Computed properties of CdZn5S2O4 (P3m1)

This crystal was built from CdZn5O6 (P3m1; itself made from ZnO by substitution) by replacing 33.3% of the O by S in an ordered pattern.

The geometry is from LDA (420 eV cutoff) under symmetry constraints. Values from the machine-learned potential SevenNet-0 follow a separate relaxation.

Computing times, on virtual CPUs of a shared Intel Xeon (Granite Rapids) server
Method | k-points | One run
LDA | 8×8×2 | 1.6 min on 1 CPU
SevenNet-0 | n/a | under 1 s on 1 CPU
One run is the wall time to compute the 12-atom cell from scratch, at fixed geometry with those k-points, plus any analysis of its bands, orbitals and charges, which differs between methods.

The formation energy's elemental references include the S8 molecule.

Trigonal, P3m1 (No. 156), with a = 3.421 Å, c = 16.864 Å
O 1c (2/3, 1/3, 0.2868), 1b (1/3, 2/3, 0.4651), 1c (2/3, 1/3, 0.9485), 1b (1/3, 2/3, 0.8053)
S 1b (1/3, 2/3, 0.1142), 1c (2/3, 1/3, 0.6316)
Zn 1c (2/3, 1/3, 0.1739), 1b (1/3, 2/3, 0.9784), 1c (2/3, 1/3, 0.4961), 1c (2/3, 1/3, 0.8338), 1b (1/3, 2/3, 0.6903)
Cd 1b (1/3, 2/3, 0.3364)

Cd has 4 O at 2.15 to 2.17 Å.

Formation energy (eV/atom): LDA gives −1.217, SevenNet-0 gives −1.074
Volume per atom (Å³): LDA gives 14.25, SevenNet-0 gives 15.55
Bulk modulus (GPa): LDA gives 115, SevenNet-0 gives 88

It has no band gap in LDA.

At 0 K, LDA finds no imaginary vibration at the zone centre. Its LDA energy of mixing from CdZn5O6 and CdZn5S6 in the P3m1 structure is +113 meV/atom.